Relaxed structures: BaAl2HfO6

Hydrostatic pressure was applied to BaAl2HfO6. The atoms and the lattice relaxed at each pressure.

BaAl2HfO6 (P4/mmm), unstable to distortion according to a learned potential, relaxed in revTPSS (VASP):
{"group": "P4/mmm", "cell": {"a": 3.742, "c": 7.451}, "sites": [["Al", "2g", 0, 0, 0.242], ["Ba", "1d", 0.5, 0.5, 0.5], ["Hf", "1c", 0.5, 0.5, 0], ["O", "1a", 0, 0, 0], ["O", "1b", 0, 0, 0.5], ["O", "4i", 0, 0.5, 0.2111]]}

BaAl2HfO6 (P4/mmm), at 5 GPa, relaxed in PBEsol (our DFT code):
{"group": "P4/mmm", "cell": {"a": 3.703, "c": 7.37}, "sites": [["Al", "2g", 0, 0, 0.2431], ["Ba", "1d", 0.5, 0.5, 0.5], ["Hf", "1c", 0.5, 0.5, 0], ["O", "1a", 0, 0, 0], ["O", "1b", 0, 0, 0.5], ["O", "4i", 0, 0.5, 0.2121]]}

BaAl2HfO6 (P4/mmm), at 5 GPa, relaxed in revTPSS (VASP):
{"group": "P4/mmm", "cell": {"a": 3.714, "c": 7.388}, "sites": [["Al", "2g", 0, 0, 0.243], ["Ba", "1d", 0.5, 0.5, 0.5], ["Hf", "1c", 0.5, 0.5, 0], ["O", "1a", 0, 0, 0], ["O", "1b", 0, 0, 0.5], ["O", "4i", 0, 0.5, 0.2119]]}

BaAl2HfO6 (P4/mmm), at 10 GPa, relaxed in PBEsol (our DFT code):
{"group": "P4/mmm", "cell": {"a": 3.678, "c": 7.314}, "sites": [["Al", "2g", 0, 0, 0.244], ["Ba", "1d", 0.5, 0.5, 0.5], ["Hf", "1c", 0.5, 0.5, 0], ["O", "1a", 0, 0, 0], ["O", "1b", 0, 0, 0.5], ["O", "4i", 0, 0.5, 0.2127]]}

BaAl2HfO6 (P4/mmm), at 10 GPa, relaxed in revTPSS (VASP):
{"group": "P4/mmm", "cell": {"a": 3.689, "c": 7.333}, "sites": [["Al", "2g", 0, 0, 0.2438], ["Ba", "1d", 0.5, 0.5, 0.5], ["Hf", "1c", 0.5, 0.5, 0], ["O", "1a", 0, 0, 0], ["O", "1b", 0, 0, 0.5], ["O", "4i", 0, 0.5, 0.2125]]}

BaAl2HfO6 (P4/mmm), at 20 GPa, relaxed in PBEsol (our DFT code):
{"group": "P4/mmm", "cell": {"a": 3.633, "c": 7.219}, "sites": [["Al", "2g", 0, 0, 0.2452], ["Ba", "1d", 0.5, 0.5, 0.5], ["Hf", "1c", 0.5, 0.5, 0], ["O", "1a", 0, 0, 0], ["O", "1b", 0, 0, 0.5], ["O", "4i", 0, 0.5, 0.2137]]}

BaAl2HfO6 (P4/mmm), at 20 GPa, relaxed in revTPSS (VASP):
{"group": "P4/mmm", "cell": {"a": 3.644, "c": 7.238}, "sites": [["Al", "2g", 0, 0, 0.2451], ["Ba", "1d", 0.5, 0.5, 0.5], ["Hf", "1c", 0.5, 0.5, 0], ["O", "1a", 0, 0, 0], ["O", "1b", 0, 0, 0.5], ["O", "4i", 0, 0.5, 0.2134]]}
